Relaxed structures: C6H14Fe2N4O4S2

In C6H14Fe2N4O4S2, every S atom was replaced by Se or Te. Each began in the structure of C6H14Fe2N4O4S2, and the atoms and the lattice relaxed within its symmetry.

C6H14Fe2N4O4S2 (P-1), relaxed in HSE06+D3 (VASP):
{"group": "P-1", "cell": {"a": 5.075, "b": 7.746, "c": 9.3, "alpha": 77.05, "beta": 80.7, "gamma": 79.52}, "sites": [["C", "2i", 0.0005, 0.747, 0.841], ["C", "2i", 0.0565, 0.2207, 0.3189], ["C", "2i", 0.1933, 0.1256, 0.0743], ["Fe", "2i", 0.0006, 0.6212, 0.3806], ["H", "2i", 0.0179, 0.3917, 0.1052], ["H", "2i", 0.0227, 0.0861, 0.3776], ["H", "2i", 0.158, 0.1521, 0.9583], ["H", "2i", 0.1712, 0.9863, 0.1229], ["H", "2i", 0.2095, 0.7629, 0.8431], ["H", "2i", 0.2643, 0.2336, 0.3252], ["H", "2i", 0.4025, 0.14, 0.0759], ["N", "2i", 0.2459, 0.2126, 0.6369], ["N", "2i", 0.2489, 0.6042, 0.2477], ["O", "2i", 0.4017, 0.0828, 0.6654], ["O", "2i", 0.4053, 0.6065, 0.1409], ["S", "2i", 0.1701, 0.6262, 0.5797]]}

C6H14Fe2N4O4S2 (P-1), relaxed in rVV10 (our DFT code):
{"group": "P-1", "cell": {"a": 4.952, "b": 7.78, "c": 9.298, "alpha": 77.13, "beta": 80.84, "gamma": 80.21}, "sites": [["C", "2i", 0.0034, 0.7484, 0.8446], ["C", "2i", 0.0515, 0.2192, 0.3171], ["C", "2i", 0.1959, 0.1225, 0.072], ["Fe", "2i", 0.0014, 0.6246, 0.3768], ["H", "2i", 0.014, 0.0848, 0.3763], ["H", "2i", 0.0209, 0.3899, 0.1008], ["H", "2i", 0.1614, 0.1479, 0.955], ["H", "2i", 0.1698, 0.9836, 0.1222], ["H", "2i", 0.2189, 0.7637, 0.8485], ["H", "2i", 0.2645, 0.2339, 0.3253], ["H", "2i", 0.4114, 0.1374, 0.0745], ["N", "2i", 0.2521, 0.2058, 0.6384], ["N", "2i", 0.2575, 0.6054, 0.2404], ["O", "2i", 0.41, 0.074, 0.6658], ["O", "2i", 0.4193, 0.6047, 0.1324], ["S", "2i", 0.1857, 0.6262, 0.58]]}

C6H14Fe2N4O4S2 (P-1), relaxed in r2SCAN+D3(BJ) (our DFT code):
{"group": "P-1", "cell": {"a": 4.948, "b": 7.704, "c": 9.291, "alpha": 77.78, "beta": 81.13, "gamma": 80.43}, "sites": [["C", "2i", 0.0013, 0.2513, 0.157], ["C", "2i", 0.0572, 0.2192, 0.3174], ["C", "2i", 0.199, 0.1223, 0.0735], ["Fe", "2i", 0.0012, 0.6224, 0.3795], ["H", "2i", 0.0224, 0.084, 0.3746], ["H", "2i", 0.0247, 0.3897, 0.1043], ["H", "2i", 0.1648, 0.1471, 0.9574], ["H", "2i", 0.1734, 0.9833, 0.1223], ["H", "2i", 0.2128, 0.7645, 0.8468], ["H", "2i", 0.2685, 0.2353, 0.3256], ["H", "2i", 0.4128, 0.1376, 0.0766], ["N", "2i", 0.2492, 0.2106, 0.6372], ["N", "2i", 0.2545, 0.6048, 0.2461], ["O", "2i", 0.4051, 0.0804, 0.6655], ["O", "2i", 0.4133, 0.6068, 0.1395], ["S", "2i", 0.179, 0.6276, 0.5801]]}

C6H14Fe2N4O4S2 (P-1), relaxed in r2SCAN+rVV10 (VASP):
{"group": "P-1", "cell": {"a": 4.877, "b": 7.639, "c": 9.2, "alpha": 77.6, "beta": 81.26, "gamma": 80.83}, "sites": [["C", "2i", 0.0003, 0.7494, 0.8455], ["C", "2i", 0.0558, 0.2183, 0.3169], ["C", "2i", 0.2015, 0.1213, 0.071], ["Fe", "2i", 0.0019, 0.6234, 0.3783], ["H", "2i", 0.0208, 0.0813, 0.375], ["H", "2i", 0.0233, 0.3909, 0.1009], ["H", "2i", 0.1689, 0.1466, 0.953], ["H", "2i", 0.1749, 0.9805, 0.1205], ["H", "2i", 0.2177, 0.7664, 0.8498], ["H", "2i", 0.2705, 0.2356, 0.3253], ["H", "2i", 0.4182, 0.1377, 0.0754], ["N", "2i", 0.2519, 0.2077, 0.6375], ["N", "2i", 0.2588, 0.6036, 0.2432], ["O", "2i", 0.4122, 0.0752, 0.6647], ["O", "2i", 0.4226, 0.601, 0.1351], ["S", "2i", 0.1833, 0.6285, 0.5805]]}

C6H14Fe2N4O4Se2 (P-1), relaxed in rVV10 (our DFT code):
{"group": "P-1", "cell": {"a": 5.146, "b": 7.447, "c": 9.458, "alpha": 79.91, "beta": 86.94, "gamma": 82.85}, "sites": [["C", "2i", 0.0028, 0.7639, 0.8609], ["C", "2i", 0.0633, 0.204, 0.2973], ["C", "2i", 0.2124, 0.1378, 0.0518], ["Fe", "2i", 0.0151, 0.3661, 0.6186], ["H", "2i", 0.0254, 0.6156, 0.9036], ["H", "2i", 0.0552, 0.0607, 0.3489], ["H", "2i", 0.1657, 0.1614, 0.9376], ["H", "2i", 0.1928, 0.8123, 0.8725], ["H", "2i", 0.2373, 0.9891, 0.0906], ["H", "2i", 0.2559, 0.2431, 0.3143], ["H", "2i", 0.4012, 0.189, 0.0596], ["N", "2i", 0.2149, 0.6185, 0.2536], ["N", "2i", 0.2614, 0.1989, 0.6331], ["O", "2i", 0.3611, 0.6183, 0.1527], ["O", "2i", 0.4187, 0.0686, 0.661], ["Se", "2i", 0.1993, 0.6455, 0.5931]]}

C6H14Fe2N4O4Se2 (P-1), relaxed in r2SCAN+D3(BJ) (our DFT code):
{"group": "P-1", "cell": {"a": 5.159, "b": 7.361, "c": 9.412, "alpha": 80.45, "beta": 87.5, "gamma": 83.01}, "sites": [["C", "2i", 0.0044, 0.7647, 0.8588], ["C", "2i", 0.0643, 0.2033, 0.2991], ["C", "2i", 0.2109, 0.1415, 0.053], ["Fe", "2i", 0.0172, 0.3684, 0.6167], ["H", "2i", 0.0332, 0.6159, 0.8994], ["H", "2i", 0.0585, 0.0593, 0.3493], ["H", "2i", 0.1628, 0.1643, 0.9393], ["H", "2i", 0.19, 0.8173, 0.8705], ["H", "2i", 0.2423, 0.9923, 0.0904], ["H", "2i", 0.2554, 0.2431, 0.3158], ["H", "2i", 0.3948, 0.1974, 0.0613], ["N", "2i", 0.2076, 0.6186, 0.2574], ["N", "2i", 0.2608, 0.2039, 0.6326], ["O", "2i", 0.3497, 0.6211, 0.1574], ["O", "2i", 0.4158, 0.0749, 0.6621], ["Se", "2i", 0.1923, 0.6473, 0.5922]]}

C6H14Fe2N4O4Se2 (P-1), relaxed in r2SCAN+rVV10 (VASP):
{"group": "P-1", "cell": {"a": 5.104, "b": 7.292, "c": 9.343, "alpha": 80.4, "beta": 87.58, "gamma": 83.18}, "sites": [["C", "2i", 0.0081, 0.7649, 0.8609], ["C", "2i", 0.0622, 0.2027, 0.2982], ["C", "2i", 0.2104, 0.1413, 0.0505], ["Fe", "2i", 0.0175, 0.3673, 0.6173], ["H", "2i", 0.0382, 0.6141, 0.9019], ["H", "2i", 0.0576, 0.0566, 0.3489], ["H", "2i", 0.1622, 0.1638, 0.9355], ["H", "2i", 0.1958, 0.8191, 0.8727], ["H", "2i", 0.2434, 0.9904, 0.0887], ["H", "2i", 0.2556, 0.244, 0.315], ["H", "2i", 0.396, 0.1992, 0.059], ["N", "2i", 0.2098, 0.6175, 0.2551], ["N", "2i", 0.2638, 0.2001, 0.6323], ["O", "2i", 0.3559, 0.6164, 0.1538], ["O", "2i", 0.4224, 0.0684, 0.6614], ["Se", "2i", 0.1975, 0.6478, 0.5923]]}

C6H14Fe2N4O4Te2 (P-1), relaxed in rVV10 (our DFT code):
{"group": "P-1", "cell": {"a": 5.326, "b": 7.541, "c": 9.593, "alpha": 78.53, "beta": 88.47, "gamma": 84.2}, "sites": [["C", "2i", 0.0163, 0.2269, 0.1295], ["C", "2i", 0.0746, 0.1942, 0.2879], ["C", "2i", 0.227, 0.1346, 0.0486], ["Fe", "2i", 0.0177, 0.3604, 0.623], ["H", "2i", 0.0061, 0.6261, 0.9149], ["H", "2i", 0.0754, 0.0505, 0.3392], ["H", "2i", 0.1652, 0.8242, 0.8861], ["H", "2i", 0.1845, 0.1582, 0.9347], ["H", "2i", 0.2522, 0.9873, 0.0894], ["H", "2i", 0.2547, 0.2418, 0.3092], ["H", "2i", 0.4077, 0.1889, 0.0594], ["N", "2i", 0.2004, 0.6247, 0.253], ["N", "2i", 0.2532, 0.1973, 0.6373], ["O", "2i", 0.3416, 0.6234, 0.1554], ["O", "2i", 0.406, 0.0696, 0.6633], ["Te", "2i", 0.2138, 0.6566, 0.5995]]}

C6H14Fe2N4O4Te2 (P-1), relaxed in r2SCAN+D3(BJ) (our DFT code):
{"group": "P-1", "cell": {"a": 5.34, "b": 7.504, "c": 9.531, "alpha": 79.06, "beta": 88.59, "gamma": 83.95}, "sites": [["C", "2i", 0.0153, 0.226, 0.1325], ["C", "2i", 0.0738, 0.193, 0.2908], ["C", "2i", 0.2247, 0.1345, 0.051], ["Fe", "2i", 0.0183, 0.3642, 0.6217], ["H", "2i", 0.0085, 0.6274, 0.9104], ["H", "2i", 0.074, 0.0496, 0.3407], ["H", "2i", 0.1639, 0.8253, 0.8835], ["H", "2i", 0.183, 0.1587, 0.9371], ["H", "2i", 0.2502, 0.9875, 0.0902], ["H", "2i", 0.2535, 0.2387, 0.3122], ["H", "2i", 0.4033, 0.1882, 0.0631], ["N", "2i", 0.1958, 0.622, 0.2553], ["N", "2i", 0.2506, 0.2029, 0.6376], ["O", "2i", 0.3337, 0.6235, 0.1581], ["O", "2i", 0.4009, 0.0764, 0.6653], ["Te", "2i", 0.2078, 0.6563, 0.5976]]}

C6H14Fe2N4O4Te2 (P-1), relaxed in r2SCAN+rVV10 (VASP):
{"group": "P-1", "cell": {"a": 5.274, "b": 7.444, "c": 9.473, "alpha": 78.82, "beta": 88.5, "gamma": 84.03}, "sites": [["C", "2i", 0.0109, 0.226, 0.1317], ["C", "2i", 0.0714, 0.1926, 0.2911], ["C", "2i", 0.2235, 0.1343, 0.0495], ["Fe", "2i", 0.0178, 0.3633, 0.6226], ["H", "2i", 0.0141, 0.6257, 0.9119], ["H", "2i", 0.0725, 0.0475, 0.3419], ["H", "2i", 0.1709, 0.8266, 0.8837], ["H", "2i", 0.1809, 0.1583, 0.9346], ["H", "2i", 0.2507, 0.9856, 0.0899], ["H", "2i", 0.2538, 0.2394, 0.3119], ["H", "2i", 0.4043, 0.1898, 0.061], ["N", "2i", 0.1995, 0.6206, 0.253], ["N", "2i", 0.2535, 0.1997, 0.638], ["O", "2i", 0.3415, 0.619, 0.1545], ["O", "2i", 0.4082, 0.0709, 0.6651], ["Te", "2i", 0.2135, 0.6562, 0.5968]]}
